Relaxed structures: SnGeO4

Films of SnGeO4 with (001) faces were cut to different thicknesses. Each has the bulk's composition, and bare surfaces. Indices refer to the conventional cell of the ordered crystal (P2/c). The in-plane lattice was held at the bulk's, and all atoms relaxed.

SnGeO4 (P2/c), relaxed in PBE (GPAW):
{"group": "P2/c", "cell": {"a": 4.608, "b": 5.593, "c": 5.056, "beta": 92.53}, "sites": [["Ge", "2e", 0, 0.1528, 0.75], ["O", "4g", 0.2199, 0.0998, 0.4371], ["O", "4g", 0.2575, 0.3813, 0.9049], ["Sn", "2f", 0.5, 0.3253, 0.25]]}

The (001) surface of SnGeO4 (P2/c), 5.1 Å film, relaxed in PBE (GPAW):
12
Lattice="4.6081 0 0 0 5.5933 0 0 0 17.4284" pbc="T T F"
O 3.618 5.438 6.349
O 3.174 2.603 6.525
Ge 3.908 3.982 7.309
Sn 2.994 1.089 7.772
O 0.926 3.599 7.92
O 1.092 0.819 8.509
O 3.286 4.774 8.919
O 3.453 1.994 9.509
Sn 1.384 4.504 9.657
Ge 0.47 1.611 10.119
O 1.204 2.99 10.904
O 0.76 0.155 11.079

The (001) surface of SnGeO4 (P2/c), 7.6 Å film, relaxed in PBE (GPAW):
18
Lattice="4.6081 0 0 0 5.5933 0 0 0 19.9574" pbc="T T F"
O 3.185 0.398 6.464
O 3.737 3.348 6.578
Sn 2.43 1.972 7.39
Ge 4.226 4.832 7.47
O 1.262 3.525 8.107
O 0.761 0.617 8.207
O 3.423 5.017 9.147
O 3.294 2.104 9.245
Ge 4.436 0.836 9.979
Sn 2.131 3.684 9.979
O 0.969 2.104 10.712
O 0.84 5.017 10.81
O 3.502 0.617 11.75
O 3.001 3.525 11.851
Ge 0.037 4.832 12.487
Sn 1.832 1.972 12.568
O 0.526 3.348 13.38
O 1.077 0.398 13.494

The (001) surface of SnGeO4 (P2/c), 10.1 Å film, relaxed in PBE (GPAW):
24
Lattice="4.6081 0 0 0 5.5933 0 0 0 22.4863" pbc="T T F"
O 3.208 0.41 6.461
O 3.716 3.356 6.557
Sn 2.453 1.976 7.406
Ge 4.22 4.824 7.467
O 1.235 3.527 8.094
O 0.778 0.613 8.223
O 3.415 5.022 9.13
O 3.305 2.14 9.252
Ge 4.463 0.845 9.962
Sn 2.061 3.737 9.971
O 0.997 2.105 10.756
O 0.783 5.027 10.897
O 3.365 0.566 11.589
O 3.151 3.488 11.73
Sn 2.087 1.857 12.515
Ge 4.293 4.748 12.525
O 0.843 3.453 13.235
O 0.732 0.571 13.357
O 3.37 4.981 14.263
O 2.913 2.066 14.392
Ge 4.536 0.77 15.019
Sn 1.695 3.617 15.08
O 0.432 2.238 15.93
O 0.94 5.183 16.025
